Computed properties of Mg2Al3GaGe2N8 (Cm)

Mg2Al3GaGe2N8 was modelled from MgGa2GeN4 (I-42m) by rearranging the Mg and Ge atoms into a pattern of space group Amm2, then replacing 75% of the Ga by Al in an ordered pattern.

How was it computed?
Structure relaxed by r2SCAN in the program VASP. Also run on that structure: the hybrid HSE06 (VASP). Relaxed separately: PBEsol (VASP).

Computing times, on virtual CPUs of a shared AMD EPYC server
Method | k-points | One run
r2SCAN (VASP) | 5×5×5 | 3.6 min on 6 CPUs
PBEsol (VASP) | 5×5×5 | 4.5 min on 2 CPUs
HSE06 (VASP) | 3×3×3 | 10 min on 16 CPUs
One run is the wall time to compute the 16-atom cell from scratch, at fixed geometry with those k-points, plus any analysis of its bands, orbitals and charges, which differs between methods.

Optical values are for the mean permittivity over polarisations, from direct transitions, broadened by 0.1 eV or more, and lack excitons, local fields and phonons. They have a k-mesh of their own (8×8×8), which can leave them a few per cent off. For HSE06 they come from the transitions of r2SCAN, all moved by the difference between the direct gaps, which can jump by a few tenths of an eV where that gap changes its k-point or its bands. The onset of absorption is not the band gap. In tests on known crystals, it was typically 23% too low in PBEsol and 8% too low in r2SCAN, but 9% too high with the hybrid HSE06. In tests on transparent crystals, the index at 589 nm was typically 11% too high in PBEsol and 6% too high in r2SCAN, and 3 or 4% off with the hybrid HSE06.

Where are the atoms?
The crystal is monoclinic (Cm). Its primitive cell in fractional coordinates:
a, b, c = 6.309, 6.334, 6.345 Å; α, β, γ = 90°, 60.19°, 119.87°
N 0.2207 0.8496 0.4084
N 0.7204 0.8496 0.4084
N 0.737 0.3687 0.8835
N 0.2482 0.3687 0.8835
N 0.7312 0.8431 0.8807
N 0.2402 0.8569 0.8764
N 0.7277 0.3551 0.3996
N 0.2315 0.3567 0.3936
Mg 0.4828 0.9767 0.0143
Mg 0.9796 0.9767 0.0143
Ge 0.9815 0.4901 0.5265
Ge 0.4821 0.4901 0.5265
Al 0.9663 0.9666 0.534
Al 0.4691 0.9691 0.5309
Al 0.4963 0.4963 0.0036
Ga 0.9988 0.4999 0.0023

What is known of its stability?
At 0 K, the machine-learned potential PET-OMAD-S finds no imaginary vibration at the zone centre.

What does the calculation predict?
Property | r2SCAN | HSE06 | PBEsol
Band gap (eV) | 1.23 | 2.14 | 0.76
Formation energy (eV/atom) | −0.961 | n/a | −0.864
Volume per atom (Å³) | 11.26 | n/a | 11.30
Onset of strong absorption (10 per μm), in eV | 4.25 | 4.90 | 3.75
Reflectance at 589 nm (%) | 15.3 | 13.8 | 17.5

In r2SCAN the gap is direct in this ordered cell; the valence edge is mainly N p; the conduction edge is mainly N s and Ge s.